Relaxed structures: Y2Sc2CSb2

In Y2Sc2CSb2, one Sb atom in 10 was replaced by Ge or Bi. All runs used one cell of 35 atoms, in which the atoms and the lattice relaxed.

Y2Sc2CSb2 (I4/mmm), relaxed in HSE06:
{"group": "I4/mmm", "cell": {"a": 4.471, "c": 15.678}, "sites": [["C", "2a", 0, 0, 0], ["Sb", "4e", 0, 0, 0.3625], ["Sc", "4c", 0, 0.5, 0], ["Y", "4e", 0, 0, 0.1617]]}

Y2Sc2CSb2 (I4/mmm), relaxed in HISS:
{"group": "I4/mmm", "cell": {"a": 4.463, "c": 15.688}, "sites": [["C", "2a", 0, 0, 0], ["Sb", "4e", 0, 0, 0.3625], ["Sc", "4c", 0, 0.5, 0], ["Y", "4e", 0, 0, 0.1619]]}

Ge substituting for Sb in Y2Sc2CSb2 (I4/mmm), 1 in 10, relaxed in r2SCAN:
{"group": "I4", "cell": {"a": 10.022, "c": 15.627}, "sites": [["C", "2a", 0, 0, 0.2022], ["C", "8c", 0.1002, 0.2997, 0.7], ["Ge", "2a", 0, 0, 0.5676], ["Sb", "2a", 0, 0, 0.8385], ["Sb", "8c", 0.0979, 0.3005, 0.0618], ["Sb", "8c", 0.0999, 0.3003, 0.3378], ["Sc", "4b", 0, 0.5, 0.1988], ["Sc", "8c", 0.0987, 0.8021, 0.6984], ["Sc", "8c", 0.1006, 0.8004, 0.2], ["Y", "2a", 0, 0, 0.0392], ["Y", "2a", 0, 0, 0.3656], ["Y", "8c", 0.0971, 0.2896, 0.5392], ["Y", "8c", 0.0997, 0.2998, 0.8602]]}

Ge substituting for Sb in Y2Sc2CSb2 (I4/mmm), 1 in 10, relaxed in PBEsol:
{"group": "I4", "cell": {"a": 9.91, "c": 15.442}, "sites": [["C", "2a", 0, 0, 0.2022], ["C", "8c", 0.1002, 0.2997, 0.6999], ["Ge", "2a", 0, 0, 0.5681], ["Sb", "2a", 0, 0, 0.8379], ["Sb", "8c", 0.0978, 0.3005, 0.0622], ["Sb", "8c", 0.1, 0.3004, 0.3372], ["Sc", "4b", 0, 0.5, 0.199], ["Sc", "8c", 0.0988, 0.8019, 0.6984], ["Sc", "8c", 0.1006, 0.8004, 0.2001], ["Y", "2a", 0, 0, 0.0387], ["Y", "2a", 0, 0, 0.3663], ["Y", "8c", 0.0976, 0.2907, 0.5386], ["Y", "8c", 0.0998, 0.2997, 0.8609]]}

Ge substituting for Sb in Y2Sc2CSb2 (I4/mmm), 1 in 10, relaxed in HSE06:
{"group": "I4", "cell": {"a": 9.984, "c": 15.605}, "sites": [["C", "2a", 0, 0, 0.2024], ["C", "8c", 0.1002, 0.2997, 0.6999], ["Ge", "2a", 0, 0, 0.5682], ["Sb", "2a", 0, 0, 0.8382], ["Sb", "8c", 0.0977, 0.3003, 0.0621], ["Sb", "8c", 0.0999, 0.3005, 0.3373], ["Sc", "4b", 0, 0.5, 0.1988], ["Sc", "8c", 0.0987, 0.8019, 0.6984], ["Sc", "8c", 0.1005, 0.8005, 0.2], ["Y", "2a", 0, 0, 0.0381], ["Y", "2a", 0, 0, 0.3666], ["Y", "8c", 0.0973, 0.29, 0.5383], ["Y", "8c", 0.0998, 0.2994, 0.8611]]}

Ge substituting for Sb in Y2Sc2CSb2 (I4/mmm), 1 in 10, relaxed in HISS:
{"group": "I4", "cell": {"a": 9.967, "c": 15.608}, "sites": [["C", "2a", 0, 0, 0.2021], ["C", "8c", 0.1003, 0.2997, 0.6999], ["Ge", "2a", 0, 0, 0.5684], ["Sb", "2a", 0, 0, 0.8382], ["Sb", "8c", 0.0977, 0.3004, 0.0622], ["Sb", "8c", 0.0999, 0.3005, 0.3373], ["Sc", "4b", 0, 0.5, 0.1987], ["Sc", "8c", 0.0986, 0.802, 0.6985], ["Sc", "8c", 0.1006, 0.8005, 0.2], ["Y", "2a", 0, 0, 0.0379], ["Y", "2a", 0, 0, 0.367], ["Y", "8c", 0.0972, 0.2895, 0.5381], ["Y", "8c", 0.0999, 0.2995, 0.8613]]}

Bi substituting for Sb in Y2Sc2CSb2 (I4/mmm), 1 in 10, relaxed in r2SCAN:
{"group": "I4", "cell": {"a": 10.054, "c": 15.713}, "sites": [["Bi", "2a", 0, 0, 0.5599], ["C", "2a", 0, 0, 0.2001], ["C", "8c", 0.0998, 0.3001, 0.6999], ["Sb", "2a", 0, 0, 0.8376], ["Sb", "8c", 0.1001, 0.3001, 0.3381], ["Sb", "8c", 0.1011, 0.2995, 0.0622], ["Sc", "4b", 0, 0.5, 0.2004], ["Sc", "8c", 0.0998, 0.7997, 0.2], ["Sc", "8c", 0.1008, 0.7989, 0.7005], ["Y", "2a", 0, 0, 0.0392], ["Y", "2a", 0, 0, 0.3582], ["Y", "8c", 0.1002, 0.2998, 0.8607], ["Y", "8c", 0.101, 0.3043, 0.5396]]}

Bi substituting for Sb in Y2Sc2CSb2 (I4/mmm), 1 in 10, relaxed in PBEsol:
{"group": "I4", "cell": {"a": 9.942, "c": 15.522}, "sites": [["Bi", "2a", 0, 0, 0.5603], ["C", "2a", 0, 0, 0.1998], ["C", "8c", 0.0998, 0.3001, 0.6999], ["Sb", "2a", 0, 0, 0.8371], ["Sb", "8c", 0.1, 0.3, 0.3376], ["Sb", "8c", 0.1011, 0.2995, 0.0627], ["Sc", "4b", 0, 0.5, 0.2004], ["Sc", "8c", 0.0997, 0.7997, 0.2], ["Sc", "8c", 0.1007, 0.7989, 0.7006], ["Y", "2a", 0, 0, 0.0387], ["Y", "2a", 0, 0, 0.3587], ["Y", "8c", 0.1001, 0.2999, 0.8613], ["Y", "8c", 0.1009, 0.3043, 0.539]]}

Bi substituting for Sb in Y2Sc2CSb2 (I4/mmm), 1 in 10, relaxed in HSE06:
{"group": "I4", "cell": {"a": 10.01, "c": 15.7}, "sites": [["Bi", "2a", 0, 0, 0.1603], ["C", "2a", 0, 0, 0.8002], ["C", "8c", 0.0997, 0.3001, 0.2999], ["Sb", "2a", 0, 0, 0.4371], ["Sb", "8c", 0.1001, 0.3001, 0.9377], ["Sb", "8c", 0.1011, 0.2994, 0.6626], ["Sc", "4b", 0, 0.5, 0.3005], ["Sc", "8c", 0.0998, 0.7997, 0.8], ["Sc", "8c", 0.1009, 0.7989, 0.3004], ["Y", "2a", 0, 0, 0.6381], ["Y", "2a", 0, 0, 0.959], ["Y", "8c", 0.1002, 0.2999, 0.4618], ["Y", "8c", 0.101, 0.3046, 0.1386]]}

Bi substituting for Sb in Y2Sc2CSb2 (I4/mmm), 1 in 10, relaxed in HISS:
{"group": "I4", "cell": {"a": 9.991, "c": 15.71}, "sites": [["Bi", "2a", 0, 0, 0.5604], ["C", "2a", 0, 0, 0.2003], ["C", "8c", 0.0997, 0.3, 0.6999], ["Sb", "2a", 0, 0, 0.8371], ["Sb", "8c", 0.1001, 0.3001, 0.3376], ["Sb", "8c", 0.1011, 0.2994, 0.0627], ["Sc", "4b", 0, 0.5, 0.2005], ["Sc", "8c", 0.0999, 0.7997, 0.2], ["Sc", "8c", 0.1009, 0.7988, 0.7004], ["Y", "2a", 0, 0, 0.0379], ["Y", "2a", 0, 0, 0.3593], ["Y", "8c", 0.1001, 0.3, 0.862], ["Y", "8c", 0.101, 0.3048, 0.5383]]}
